Relaxed structures from a DFT study of interstitial C in In2O3 (Ia-3)

They can include metastable forms and reference structures, such as a clean host or a free molecule. Learned potentials proposed many of the starting structures, and made any amorphous part.

A periodic cell (CIn64O96, charge +4), relaxed in r2SCAN:
161
Lattice="-10.1568 -10.1568 0 -10.1568 0 -10.1568 0 -10.1568 -10.1568" pbc="T T T"
O -11.566 -11.485 -19.346
O -14.267 -13.813 -18.954
O -16.543 -16.216 -18.909
In -13.026 -15.231 -17.758
In -12.387 -10.184 -17.814
In -10.242 -7.644 -17.509
In -15.212 -12.675 -17.424
O -16.569 -14.268 -16.655
O -16.084 -18.967 -16.64
O -14.27 -16.66 -16.577
O -11.151 -11.592 -16.611
O -13.891 -11.109 -16.647
O -8.757 -9.05 -16.611
O -13.808 -13.884 -16.2
O -11.542 -8.807 -16.204
O -9.162 -6.636 -15.412
In -10.155 -10.248 -15.349
In -7.339 -8.028 -15.348
In -12.689 -17.438 -15.235
In -15.199 -15.219 -15.232
In -10.151 -15.219 -15.229
In -17.752 -13.02 -15.215
In -12.708 -12.351 -15.225
C -9.803 -7.223 -14.472
O -13.843 -18.973 -14.265
O -16.676 -16.578 -14.344
O -11.572 -13.868 -14.257
O -8.719 -11.36 -14.263
O -13.817 -8.828 -14.276
O -9.36 -8.34 -13.978
O -10.857 -6.694 -13.952
O -11.122 -16.642 -13.886
O -19.06 -14.268 -13.881
O -16.227 -13.833 -13.9
O -14.268 -11.587 -13.896
O -13.893 -16.206 -13.81
O -8.803 -14.203 -13.79
O -11.467 -11.073 -13.839
O -6.481 -9.194 -13.81
In -15.215 -17.754 -13.029
In -10.174 -12.677 -13.025
In -17.479 -15.218 -12.73
In -12.351 -15.225 -12.696
In -13.047 -10.174 -12.705
In -2.875 -10.147 -12.684
In -7.872 -10.244 -12.635
In -12.432 -4.994 -12.611
In -10.149 -17.764 -12.353
In -15.248 -12.699 -12.36
In -5.07 -12.691 -12.335
In -10.194 -7.646 -11.924
O -11.5 -19.326 -11.589
O -13.907 -14.266 -11.597
O -16.574 -11.123 -11.587
O -6.363 -11.138 -11.552
O -6.091 -6.483 -11.552
O -8.849 -6.039 -11.569
O -8.8 -16.198 -11.511
O -11.136 -13.792 -11.484
O -19.333 -11.566 -11.48
O -9.163 -11.585 -11.499
O -11.501 -9.232 -11.54
O -14.248 -8.737 -11.508
O -4.129 -8.726 -11.497
O -11.139 -3.637 -11.48
O -16.698 -13.898 -11.157
O -8.663 -8.864 -11.171
O -11.567 -16.566 -11.111
O -6.502 -13.896 -11.106
O -13.806 -11.499 -11.14
O -3.637 -11.481 -11.114
O -11.658 -6.373 -11.144
In -7.587 -17.444 -10.16
In -15.254 -15.218 -10.188
In -10.179 -15.231 -10.154
In -12.714 -13.041 -10.167
In -17.767 -12.343 -10.158
In -7.577 -12.335 -10.151
In -15.229 -10.172 -10.17
In -2.563 -7.943 -10.187
In -15.219 -5.075 -10.154
In -10.152 -10.215 -10.126
In -5.051 -10.153 -10.128
In -12.739 -7.987 -10.126
In -7.579 -7.251 -10.147
In -10.151 -5.017 -10.12
In -12.711 -2.849 -10.112
O -8.764 -13.85 -9.271
O -11.6 -11.503 -9.179
O -16.634 -8.807 -9.185
O -6.515 -8.818 -9.202
O -13.785 -6.409 -9.19
O -3.674 -6.41 -9.209
O -8.718 -3.714 -9.172
O -14.277 -13.8 -8.836
O -16.201 -11.588 -8.825
O -6.04 -11.571 -8.799
O -11.099 -8.723 -8.848
O -0.999 -8.733 -8.845
O -9.188 -6.494 -8.834
O -11.491 -14.282 -8.705
O -8.802 -11.132 -8.729
O -13.883 -9.214 -8.734
O -3.74 -9.159 -8.724
O -6.421 -6.024 -8.749
O -11.499 -4.092 -8.719
O -8.827 -0.931 -8.704
O -9.114 -16.588 -8.604
In -10.175 -12.671 -8.005
In -15.175 -7.619 -7.992
In -5.111 -7.609 -7.984
In -10.14 -2.537 -7.966
In -7.825 -15.041 -7.816
In -17.407 -10.171 -7.654
In -2.925 -5.062 -7.658
In -12.342 -10.161 -7.607
In -7.275 -10.141 -7.605
In -7.951 -5.067 -7.603
In -10.15 -7.613 -7.272
In -5.083 -2.547 -7.287
O -9.11 -13.84 -6.524
O -13.889 -11.144 -6.517
O -8.815 -9.176 -6.498
O -4.149 -6.471 -6.458
O -11.491 -6.053 -6.495
O -1.352 -6.043 -6.456
O -6.406 -4.096 -6.493
O -11.101 -11.64 -6.395
O -6.041 -8.722 -6.419
O -9.178 -3.622 -6.399
O -6.504 -11.504 -6.051
O -11.586 -8.835 -6.055
O -8.721 -6.399 -6.04
O -3.625 -3.742 -6.047
O -6.518 -1.324 -6.04
In -10.359 -14.863 -5.257
In -2.686 -7.341 -5.21
In -12.727 -12.315 -5.075
In -10.145 -10.15 -5.073
In -5.104 -10.165 -5.071
In -7.605 -7.938 -5.072
In -5.063 -5.045 -5.065
In -7.607 -2.868 -5.07
In -5.04 -0.053 -5.071
O -8.733 -11.502 -4.099
O -6.447 -6.398 -4.096
O -1.528 -3.739 -4.03
O -11.5 -11.133 -3.657
O -9.176 -8.723 -3.73
O -3.581 -6.08 -3.687
O -6.033 -3.638 -3.724
O -4.107 -1.423 -3.716
O -6.414 -9.171 -3.65
In -5.068 -7.619 -2.874
In -10.156 -12.656 -2.84
In -7.951 -10.137 -2.534
In -7.273 -5.064 -2.521
O -3.772 -4.072 -1.388
O -6.022 -6.495 -1.343
O -8.735 -8.799 -0.948
In -10.161 -10.152 -0.018

A periodic cell (CIn64O96, charge +3, atomic moments summing to 0.7 μB), relaxed in r2SCAN:
161
Lattice="-10.1568 -10.1568 0 -10.1568 0 -10.1568 0 -10.1568 -10.1568" pbc="T T T"
O -11.566 -11.484 -19.343
O -14.266 -13.812 -18.952
O -16.54 -16.216 -18.907
In -13.024 -15.231 -17.754
In -12.387 -10.182 -17.81
In -10.238 -7.643 -17.509
In -15.212 -12.675 -17.422
O -16.566 -14.267 -16.653
O -16.077 -18.97 -16.64
O -14.268 -16.66 -16.574
O -11.151 -11.595 -16.608
O -13.892 -11.109 -16.646
O -8.754 -9.049 -16.61
O -13.805 -13.884 -16.197
O -11.541 -8.808 -16.203
In -7.334 -8.021 -15.353
O -9.159 -6.629 -15.413
In -10.152 -10.247 -15.348
In -12.688 -17.438 -15.232
In -15.198 -15.218 -15.229
In -10.15 -15.219 -15.226
In -17.752 -13.019 -15.214
In -12.707 -12.351 -15.222
C -9.797 -7.215 -14.469
O -13.84 -18.973 -14.262
O -16.674 -16.574 -14.34
O -11.572 -13.868 -14.253
O -8.716 -11.36 -14.259
O -13.816 -8.83 -14.273
O -9.351 -8.329 -13.973
O -10.855 -6.69 -13.954
O -11.122 -16.642 -13.885
O -19.062 -14.267 -13.88
O -16.228 -13.83 -13.897
O -14.267 -11.588 -13.894
O -13.893 -16.205 -13.806
O -8.802 -14.204 -13.788
O -11.465 -11.073 -13.836
O -6.479 -9.191 -13.81
In -15.216 -17.754 -13.026
In -10.173 -12.676 -13.022
In -17.481 -15.217 -12.729
In -12.351 -15.224 -12.694
In -13.045 -10.173 -12.703
In -2.873 -10.146 -12.682
In -7.87 -10.241 -12.633
In -12.432 -4.994 -12.608
In -10.149 -17.763 -12.352
In -15.248 -12.698 -12.357
In -5.069 -12.691 -12.333
In -10.193 -7.646 -11.926
O -11.499 -19.326 -11.588
O -13.907 -14.264 -11.594
O -16.573 -11.123 -11.585
O -6.361 -11.138 -11.55
O -8.85 -6.037 -11.567
O -8.801 -16.198 -11.513
O -11.135 -13.791 -11.481
O -19.333 -11.566 -11.477
O -9.161 -11.585 -11.495
O -11.499 -9.232 -11.538
O -14.247 -8.737 -11.505
O -4.128 -8.725 -11.494
O -6.091 -6.482 -11.549
O -11.138 -3.635 -11.475
O -16.699 -13.898 -11.155
O -8.662 -8.864 -11.168
O -11.568 -16.565 -11.11
O -6.501 -13.896 -11.104
O -13.805 -11.498 -11.138
O -3.635 -11.481 -11.112
O -11.658 -6.373 -11.142
In -7.588 -17.444 -10.157
In -15.255 -15.217 -10.186
In -10.177 -15.232 -10.152
In -12.713 -13.04 -10.165
In -17.767 -12.344 -10.156
In -15.228 -10.172 -10.168
In -2.562 -7.941 -10.184
In -15.219 -5.075 -10.151
In -7.577 -12.336 -10.148
In -10.15 -10.214 -10.124
In -5.051 -10.152 -10.127
In -12.737 -7.987 -10.124
In -7.58 -7.251 -10.145
In -10.151 -5.017 -10.118
In -12.71 -2.849 -10.109
O -8.761 -13.851 -9.268
O -11.599 -11.501 -9.177
O -16.633 -8.808 -9.184
O -6.516 -8.817 -9.198
O -13.782 -6.408 -9.186
O -3.674 -6.409 -9.207
O -8.717 -3.715 -9.168
O -14.277 -13.8 -8.834
O -16.201 -11.589 -8.823
O -6.039 -11.57 -8.798
O -11.098 -8.722 -8.845
O -0.999 -8.733 -8.845
O -9.188 -6.495 -8.833
O -11.49 -14.28 -8.704
O -8.802 -11.131 -8.725
O -13.881 -9.214 -8.733
O -3.74 -9.159 -8.722
O -6.42 -6.024 -8.746
O -11.496 -4.091 -8.715
O -8.827 -0.932 -8.702
O -9.115 -16.589 -8.612
In -10.174 -12.671 -8.003
In -15.174 -7.618 -7.989
In -5.111 -7.609 -7.981
In -10.139 -2.536 -7.962
In -7.826 -15.046 -7.809
In -17.407 -10.171 -7.651
In -2.923 -5.063 -7.657
In -12.342 -10.161 -7.605
In -7.274 -10.14 -7.602
In -7.95 -5.066 -7.6
In -10.149 -7.612 -7.27
In -5.083 -2.547 -7.285
O -9.107 -13.834 -6.522
O -13.888 -11.145 -6.515
O -8.815 -9.175 -6.496
O -4.151 -6.47 -6.456
O -11.488 -6.052 -6.492
O -1.353 -6.044 -6.457
O -6.405 -4.095 -6.49
O -11.101 -11.639 -6.392
O -6.041 -8.721 -6.416
O -9.177 -3.621 -6.395
O -11.585 -8.834 -6.053
O -6.504 -11.502 -6.048
O -8.72 -6.399 -6.039
O -3.625 -3.742 -6.046
O -6.517 -1.324 -6.039
In -10.364 -14.858 -5.26
In -2.684 -7.343 -5.209
In -12.726 -12.316 -5.073
In -10.143 -10.15 -5.071
In -5.104 -10.165 -5.069
In -7.605 -7.936 -5.069
In -5.062 -5.045 -5.062
In -7.606 -2.866 -5.066
In -5.04 -0.053 -5.068
O -8.731 -11.5 -4.096
O -6.447 -6.397 -4.093
O -1.531 -3.737 -4.024
O -11.499 -11.132 -3.655
O -9.175 -8.721 -3.729
O -3.581 -6.082 -3.684
O -6.032 -3.638 -3.723
O -4.107 -1.424 -3.715
O -6.412 -9.17 -3.646
In -5.066 -7.618 -2.872
In -10.155 -12.657 -2.838
In -7.95 -10.136 -2.531
In -7.273 -5.064 -2.519
O -3.772 -4.072 -1.385
O -6.022 -6.496 -1.34
O -8.735 -8.8 -0.947
In -10.161 -10.151 -0.015

A periodic cell (CIn32O48, charge +2), relaxed in r2SCAN:
81
Lattice="0 0 -10.1568 0 10.1568 0 10.1568 0 0" pbc="T T T"
O 3.692 1.34 -9.211
O 6.484 3.747 -9.194
O 8.792 8.776 -9.187
O 1.378 6.551 -9.145
O 9.132 1.527 -8.93
O 4.071 8.669 -8.863
O 0.967 3.716 -8.836
O 8.767 5.981 -8.758
O 6.029 6.509 -8.825
O 6.422 0.95 -8.721
O 3.721 4.103 -8.739
O 1.27 9.425 -8.422
In 5.099 2.564 -7.973
In 9.996 7.461 -7.868
C 0.528 0.002 -7.614
In 8.031 0.001 -7.619
In 2.207 5.079 -7.619
In 7.214 5.079 -7.619
In 3.228 10.155 -7.617
In 9.993 2.698 -7.372
In 5.098 7.593 -7.265
O 1.275 0.721 -6.798
O 8.767 4.178 -6.479
O 3.721 6.053 -6.498
O 6.423 9.207 -6.517
O 4.073 1.487 -6.375
O 6.03 3.649 -6.413
O 0.967 6.44 -6.401
O 9.134 8.633 -6.31
O 8.793 1.383 -6.051
O 1.378 3.603 -6.095
O 6.483 6.411 -6.043
O 3.696 8.815 -6.025
In 5.109 0.012 -5.054
In 7.602 2.901 -5.068
In 5.074 5.093 -5.07
In 2.533 7.281 -5.069
In 2.579 2.265 -5.002
In 0.003 5.054 -5.045
In 7.568 7.912 -5.025
In 10.006 10.137 -4.938
O 6.511 1.349 -4.115
O 3.662 3.776 -4.095
O 8.733 6.397 -4.089
O 1.389 8.83 -4.099
O 0.982 1.418 -3.813
O 9.19 3.638 -3.751
O 6.414 4.118 -3.654
O 4.099 6.517 -3.741
O 6.027 8.733 -3.732
O 3.743 0.987 -3.644
O 1.345 6.047 -3.65
O 8.773 9.137 -3.558
In 5.091 2.562 -2.875
In 0.002 7.59 -2.863
In 2.213 0 -2.539
In 7.221 0 -2.54
In 2.887 5.078 -2.541
In 7.955 5.079 -2.541
In 0.002 2.569 -2.217
In 5.093 7.595 -2.206
O 8.773 1.023 -1.522
O 1.345 4.111 -1.43
O 6.415 6.04 -1.426
O 3.742 9.169 -1.436
O 6.025 1.423 -1.349
O 4.099 3.641 -1.34
O 9.19 6.521 -1.331
O 0.98 8.74 -1.265
O 1.389 1.327 -0.979
O 8.733 3.762 -0.993
O 3.663 6.381 -0.987
O 6.511 8.809 -0.964
In 10.005 0.022 -0.141
In 7.565 2.247 -0.057
In 2.578 7.891 -0.079
In 2.533 2.877 -0.012
In 0.003 5.104 -0.035
In 5.075 5.064 -0.01
In 7.603 7.257 -0.012
In 5.108 10.144 -0.026

A periodic cell (CIn32O48, charge +4), relaxed in r2SCAN:
81
Lattice="0 0 -10.1568 0 10.1568 0 10.1568 0 0" pbc="T T T"
In 5.146 0.016 -10.137
In 2.601 2.982 -10.06
In 0.025 5.145 -10.146
In 5.034 5.094 -10.142
In 7.49 7.135 -10.049
C 0.7 0.69 -9.457
O 3.747 1.399 -9.193
O 6.496 3.774 -9.2
O 1.377 6.633 -9.141
O 8.723 8.726 -9.123
O 1.257 9.772 -8.972
O 9.788 1.177 -8.898
O 6.636 1.024 -8.787
O 0.968 3.746 -8.762
O 5.966 6.486 -8.769
O 4.029 8.795 -8.809
O 3.748 4.163 -8.675
O 8.78 5.991 -8.72
In 5.136 2.584 -7.946
In 10.034 7.521 -7.861
In 2.986 0.1 -7.56
In 2.216 5.136 -7.579
In 7.259 5.065 -7.568
In 8.002 10.114 -7.586
In 5.063 7.637 -7.253
In 0.102 2.603 -7.178
O 8.848 4.104 -6.502
O 3.759 6.071 -6.488
O 6.433 9.191 -6.521
O 1.402 0.969 -6.416
O 4.164 1.488 -6.413
O 6.071 3.676 -6.405
O 0.963 6.498 -6.39
O 9.196 8.739 -6.34
O 8.796 1.355 -6.134
O 3.662 8.848 -6.058
O 1.489 3.75 -5.999
O 6.518 6.436 -6.037
In 5.095 0.02 -5.128
In 7.637 2.911 -5.101
In 0.02 5.036 -5.07
In 5.099 5.099 -5.065
In 2.595 7.257 -5.099
In 0.017 0.025 -5.017
In 2.584 2.216 -5.026
In 7.603 7.946 -5.042
O 6.486 1.394 -4.197
O 1.443 8.779 -4.174
O 3.676 3.758 -4.092
O 8.754 6.412 -4.11
O 6.053 8.754 -3.752
O 3.774 0.962 -3.666
O 9.19 3.643 -3.731
O 1.394 5.965 -3.677
O 4.127 6.518 -3.727
O 6.436 4.126 -3.645
O 1.023 1.376 -3.527
O 8.881 9.21 -3.432
In 0.114 7.489 -3.028
In 5.064 2.595 -2.905
In 7.135 0.114 -2.674
In 7.945 5.123 -2.561
In 2.305 10.031 -2.646
In 2.91 5.061 -2.526
In 10.112 2.577 -2.164
In 5.123 7.602 -2.218
O 8.727 1.043 -1.438
O 5.99 1.442 -1.384
O 1.353 4.025 -1.367
O 6.411 6.053 -1.409
O 1.042 8.723 -1.438
O 3.824 9.195 -1.425
O 4.103 3.66 -1.314
O 9.21 6.732 -1.282
O 8.737 3.824 -0.968
O 3.642 6.431 -0.974
O 6.734 8.882 -0.954
In 9.249 9.249 -0.915
O 1.189 1.25 -0.371
In 7.516 2.305 -0.132
In 2.577 8 -0.05

A periodic cell (CIn32O48, charge +4), relaxed in HSE06:
81
Lattice="0 0 -10.1568 0 10.1568 0 10.1568 0 0" pbc="T T T"
In 2.617 2.861 -10.153
In 2.59 7.953 -10.154
In 10.137 5.115 -10.122
In 7.588 7.278 -10.126
In 0.005 10.069 -10.137
In 5.117 10.112 -10.146
O 1.409 6.458 -9.251
O 3.678 1.322 -9.195
O 6.505 3.719 -9.209
O 8.735 8.79 -9.174
O 9.191 1.403 -8.87
O 3.769 4.091 -8.779
O 6.049 6.475 -8.816
O 4.117 8.712 -8.807
O 6.437 0.939 -8.74
O 8.824 6.027 -8.709
O 1.347 9.186 -8.705
O 1.04 3.703 -8.614
In 5.111 2.513 -8.02
In 0.001 7.615 -8.008
In 2.331 5.25 -7.812
In 7.256 5.066 -7.644
In 2.911 10.125 -7.64
In 7.936 10.095 -7.65
In 10.083 2.479 -7.348
In 5.097 7.596 -7.284
O 4.233 1.329 -6.481
O 6.02 3.648 -6.467
O 3.747 6.029 -6.502
O 1.049 6.454 -6.504
O 6.439 9.142 -6.504
O 1.407 1.079 -6.44
O 8.822 4.083 -6.441
O 9.191 8.64 -6.429
O 8.768 1.301 -6.065
O 6.52 6.387 -6.048
O 3.651 8.79 -6.045
In 2.837 2.091 -5.168
In 7.474 2.778 -5.217
O 1.025 3.495 -5.227
In 9.985 5.41 -5.237
In 0.001 10.03 -5.191
In 5.121 5.082 -5.076
In 2.577 7.277 -5.054
In 7.576 7.952 -5.068
In 5.103 10.059 -5.071
C 0.381 2.908 -4.299
O 3.712 3.701 -4.175
O 6.463 1.298 -4.123
O 1.436 8.927 -4.093
O 8.658 6.396 -4.033
O 0.816 1.8 -3.804
O 9.492 3.434 -3.782
O 6.585 4.042 -3.692
O 1.292 6.098 -3.701
O 4.103 6.453 -3.735
O 6.054 8.696 -3.724
O 8.837 9.178 -3.687
O 3.687 0.928 -3.646
In 5.117 2.523 -2.87
In 10.146 7.641 -2.833
In 2.855 5.079 -2.547
In 7.879 5.146 -2.454
In 2.297 10.046 -2.465
In 7.278 10.116 -2.539
In 5.079 7.586 -2.191
In 10.131 2.486 -1.766
O 8.815 0.912 -1.379
O 6.057 1.388 -1.359
O 4.098 3.652 -1.403
O 6.376 6.057 -1.402
O 3.796 9.135 -1.396
O 1.332 4.085 -1.317
O 9.16 6.505 -1.32
O 1.007 8.71 -1.326
O 1.491 1.275 -0.996
O 8.681 3.762 -0.984
O 3.633 6.387 -0.982
O 6.523 8.796 -0.977
In 7.556 2.156 0
In 5.08 5.069 -0.027

A periodic cell (CIn32O48, charge +3, net moment 1 μB), relaxed in HSE06:
81
Lattice="0 0 -10.1568 0 10.1568 0 10.1568 0 0" pbc="T T T"
In 2.612 2.86 -10.15
In 2.59 7.951 -10.152
In 10.138 5.112 -10.122
In 7.589 7.278 -10.125
In 0.006 10.069 -10.137
In 5.117 10.111 -10.146
O 3.678 1.319 -9.197
O 6.506 3.719 -9.21
O 1.412 6.456 -9.25
O 8.734 8.791 -9.172
O 9.19 1.402 -8.872
O 3.773 4.091 -8.776
O 6.049 6.476 -8.816
O 4.118 8.711 -8.808
O 6.436 0.94 -8.74
O 8.824 6.027 -8.709
O 1.347 9.185 -8.704
O 1.041 3.701 -8.629
In 5.111 2.514 -8.019
In 0.002 7.614 -8.007
In 2.33 5.242 -7.806
In 7.258 5.065 -7.643
In 2.91 10.126 -7.639
In 7.936 10.097 -7.647
In 10.087 2.48 -7.352
In 5.097 7.596 -7.283
O 4.241 1.326 -6.482
O 6.018 3.649 -6.465
O 3.751 6.031 -6.501
O 1.052 6.459 -6.505
O 6.437 9.142 -6.503
O 1.409 1.08 -6.443
O 8.821 4.082 -6.446
O 9.188 8.634 -6.427
O 8.768 1.298 -6.066
O 6.521 6.386 -6.05
O 3.651 8.791 -6.047
In 2.841 2.101 -5.177
In 7.474 2.775 -5.217
O 1.026 3.503 -5.227
In 9.977 5.418 -5.243
In 0.005 10.027 -5.192
In 5.121 5.083 -5.075
In 2.575 7.277 -5.054
In 7.576 7.95 -5.067
In 5.102 10.059 -5.07
C 0.386 2.918 -4.296
O 3.711 3.705 -4.171
O 6.464 1.294 -4.12
O 1.439 8.925 -4.09
O 8.649 6.394 -4.029
O 0.823 1.813 -3.8
O 9.492 3.439 -3.784
O 6.58 4.04 -3.691
O 1.286 6.097 -3.7
O 4.101 6.456 -3.734
O 6.052 8.693 -3.723
O 8.838 9.177 -3.684
O 3.688 0.932 -3.65
In 5.116 2.523 -2.869
In 10.146 7.64 -2.83
In 2.85 5.077 -2.549
In 7.877 5.144 -2.454
In 2.298 10.047 -2.467
In 7.28 10.115 -2.539
In 5.078 7.584 -2.192
In 10.131 2.485 -1.768
O 8.815 0.91 -1.38
O 6.056 1.387 -1.357
O 4.098 3.649 -1.399
O 6.374 6.057 -1.402
O 3.798 9.135 -1.397
O 1.33 4.086 -1.323
O 9.159 6.506 -1.315
O 1.009 8.707 -1.323
O 1.492 1.272 -0.998
O 8.675 3.761 -0.988
O 3.633 6.386 -0.98
O 6.524 8.797 -0.976
In 7.558 2.156 0
In 5.079 5.067 -0.026

A periodic cell (CIn32O48, charge +2), relaxed in HSE06:
81
Lattice="0 0 -10.1568 0 10.1568 0 10.1568 0 0" pbc="T T T"
In 2.609 2.907 -10.115
In 5.071 5.094 -10.138
In 0.015 5.172 -10.104
In 7.592 7.294 -10.119
In 2.565 7.954 -10.127
In 0.009 10.103 -10.14
O 3.675 1.345 -9.183
O 6.52 3.739 -9.197
O 8.738 8.805 -9.176
O 1.441 6.444 -9.147
O 9.219 1.454 -8.923
O 6.412 0.962 -8.776
O 0.97 3.671 -8.813
O 6.058 6.493 -8.795
O 4.107 8.738 -8.807
O 3.757 4.116 -8.722
O 8.822 6.054 -8.698
O 1.341 9.19 -8.713
In 5.105 2.533 -8.002
In 0.015 7.63 -7.958
In 7.892 10.102 -7.687
In 2.888 0 -7.62
In 2.233 5.101 -7.617
In 7.286 5.075 -7.609
In 10.143 2.522 -7.318
In 5.068 7.609 -7.275
O 1.371 1.01 -6.462
O 4.18 1.399 -6.459
O 6.017 3.674 -6.458
O 3.752 6.061 -6.48
O 6.401 9.137 -6.505
O 8.822 4.093 -6.407
O 1.019 6.561 -6.42
O 9.138 8.662 -6.427
O 8.604 1.313 -6.278
O 1.439 3.762 -6.054
O 6.521 6.393 -6.035
O 3.639 8.822 -6.046
In 2.717 2.269 -5.215
In 7.49 2.767 -5.226
In 0.054 5.166 -5.184
In 10.059 10.073 -5.2
In 5.116 5.103 -5.067
In 2.564 7.311 -5.053
In 7.59 7.908 -5.062
In 5.072 10.105 -5.075
O 6.464 1.294 -4.123
C 0.016 1.857 -4.118
O 3.756 3.747 -4.115
O 8.764 6.261 -4.076
O 1.399 8.916 -4.083
O 9.354 2.825 -3.891
O 3.682 0.977 -3.694
O 6.575 4.054 -3.684
O 1.347 6.055 -3.665
O 4.112 6.5 -3.721
O 6.041 8.706 -3.729
O 8.783 9.072 -3.66
O 1.158 1.999 -3.535
In 5.103 2.525 -2.882
In 0.015 7.611 -2.859
In 2.904 5.082 -2.536
In 7.877 5.168 -2.474
In 2.274 10.108 -2.501
In 7.287 10.131 -2.545
In 5.072 7.623 -2.18
In 0.047 2.594 -1.698
O 8.849 0.956 -1.42
O 6.066 1.407 -1.366
O 4.125 3.662 -1.355
O 6.38 6.078 -1.392
O 3.769 9.172 -1.405
O 1.37 4.187 -1.317
O 9.162 6.537 -1.313
O 1.006 8.722 -1.331
O 8.682 3.812 -1.013
O 3.65 6.418 -0.96
O 6.515 8.821 -0.966
O 1.506 1.297 -0.936
In 7.581 2.179 -0.009
In 5.085 10.145 -0.001

A periodic cell (CIn32O48, charge +1, net moment 1 μB), relaxed in HSE06:
81
Lattice="0 0 -10.1568 0 10.1568 0 10.1568 0 0" pbc="T T T"
In 2.607 2.905 -10.113
In 5.071 5.093 -10.137
In 0.013 5.175 -10.105
In 7.593 7.294 -10.12
In 2.566 7.953 -10.127
In 0.011 10.105 -10.143
O 3.673 1.341 -9.182
O 6.521 3.741 -9.197
O 8.74 8.806 -9.179
O 1.445 6.442 -9.145
O 9.218 1.455 -8.925
O 6.412 0.964 -8.774
O 0.97 3.671 -8.813
O 6.059 6.495 -8.796
O 4.109 8.738 -8.808
O 3.757 4.116 -8.717
O 8.823 6.055 -8.694
O 1.341 9.191 -8.711
In 5.105 2.534 -8.002
In 0.016 7.629 -7.956
In 7.892 10.1 -7.69
In 2.887 0 -7.62
In 2.232 5.1 -7.612
In 7.289 5.074 -7.608
In 10.143 2.522 -7.32
In 5.068 7.607 -7.275
O 1.372 1.01 -6.464
O 4.185 1.397 -6.459
O 6.014 3.673 -6.456
O 3.753 6.061 -6.478
O 6.4 9.138 -6.506
O 8.821 4.087 -6.406
O 1.018 6.562 -6.418
O 9.136 8.66 -6.428
O 8.602 1.308 -6.279
O 1.437 3.76 -6.048
O 6.521 6.392 -6.038
O 3.636 8.823 -6.048
In 2.721 2.271 -5.217
In 7.488 2.764 -5.226
In 0.05 5.166 -5.179
In 10.064 10.071 -5.204
In 5.116 5.105 -5.063
In 2.562 7.313 -5.051
In 7.59 7.906 -5.061
In 5.072 10.104 -5.073
O 6.468 1.29 -4.12
C 0.017 1.85 -4.121
O 3.752 3.749 -4.112
O 8.76 6.266 -4.079
O 1.401 8.92 -4.086
O 9.353 2.813 -3.889
O 3.685 0.979 -3.697
O 6.572 4.05 -3.685
O 1.345 6.059 -3.66
O 4.111 6.503 -3.723
O 6.042 8.705 -3.73
O 8.787 9.079 -3.66
O 1.155 1.986 -3.533
In 5.104 2.526 -2.879
In 0.014 7.614 -2.858
In 2.902 5.084 -2.536
In 7.874 5.171 -2.479
In 2.275 10.11 -2.505
In 7.292 10.13 -2.544
In 5.073 7.623 -2.182
In 0.047 2.598 -1.699
O 8.851 0.958 -1.423
O 6.066 1.406 -1.365
O 4.123 3.659 -1.352
O 6.375 6.077 -1.394
O 3.772 9.172 -1.407
O 1.371 4.191 -1.317
O 9.161 6.544 -1.312
O 1.01 8.722 -1.331
O 8.676 3.816 -1.017
O 3.649 6.417 -0.958
O 6.518 8.823 -0.965
O 1.508 1.297 -0.938
In 7.582 2.184 -0.011
In 5.085 10.145 -0.002

A periodic cell (CIn32O48, charge +3, net moment 1 μB), relaxed in HSE06:
81
Lattice="0 0 -10.1568 0 10.1568 0 10.1568 0 0" pbc="T T T"
In 2.581 7.957 -10.153
In 2.599 2.864 -10.138
In 10.141 5.099 -10.118
In 7.598 7.277 -10.129
In 0.011 10.108 -10.143
In 5.111 10.124 -10.149
O 3.674 1.324 -9.187
O 6.514 3.72 -9.206
O 1.411 6.453 -9.237
O 8.743 8.797 -9.181
O 9.2 1.42 -8.874
O 3.77 4.095 -8.762
O 6.051 6.478 -8.812
O 4.116 8.717 -8.805
O 6.432 0.946 -8.75
O 8.823 6.031 -8.717
O 1.346 9.181 -8.716
O 1.036 3.695 -8.61
In 5.111 2.514 -8.003
In 0.003 7.611 -7.993
In 2.313 5.231 -7.783
In 7.926 10.087 -7.662
In 7.264 5.064 -7.635
In 2.9 10.13 -7.631
In 10.08 2.475 -7.307
In 5.092 7.596 -7.278
O 1.39 1.032 -6.464
O 4.196 1.355 -6.456
O 6.027 3.646 -6.453
O 8.812 4.089 -6.461
O 3.747 6.027 -6.494
O 1.041 6.441 -6.479
O 6.425 9.138 -6.504
O 9.19 8.632 -6.423
O 8.682 1.249 -6.123
O 6.518 6.39 -6.046
O 3.652 8.791 -6.043
O 1.049 3.474 -5.302
In 7.514 2.789 -5.192
In 10.038 5.328 -5.171
In 10.146 10.058 -5.182
In 2.778 2.118 -5.129
In 5.127 5.081 -5.067
In 7.587 7.947 -5.07
In 5.1 10.079 -5.071
In 2.572 7.28 -5.048
C 0.204 2.713 -4.557
O 6.47 1.307 -4.117
O 3.733 3.71 -4.147
O 1.433 8.916 -4.094
O 8.678 6.39 -4.038
O 0.809 1.731 -3.84
O 9.441 3.399 -3.843
O 6.573 4.055 -3.679
O 1.314 6.107 -3.669
O 4.111 6.465 -3.731
O 6.058 8.704 -3.724
O 8.834 9.178 -3.685
O 3.696 0.935 -3.642
In 5.121 2.531 -2.865
In 10.151 7.646 -2.836
In 2.865 5.07 -2.544
In 7.898 5.139 -2.461
In 2.284 10.065 -2.475
In 7.287 10.13 -2.539
In 5.083 7.593 -2.19
In 0.006 2.517 -1.904
O 8.83 0.94 -1.402
O 6.064 1.396 -1.353
O 4.105 3.649 -1.379
O 6.389 6.058 -1.402
O 3.79 9.146 -1.398
O 1.349 4.102 -1.308
O 9.171 6.509 -1.317
O 1.004 8.723 -1.325
O 1.486 1.296 -1.007
O 8.708 3.76 -1.001
O 3.644 6.394 -0.974
O 6.524 8.803 -0.975
In 7.588 2.168 -0.007
In 5.086 5.067 -0.02
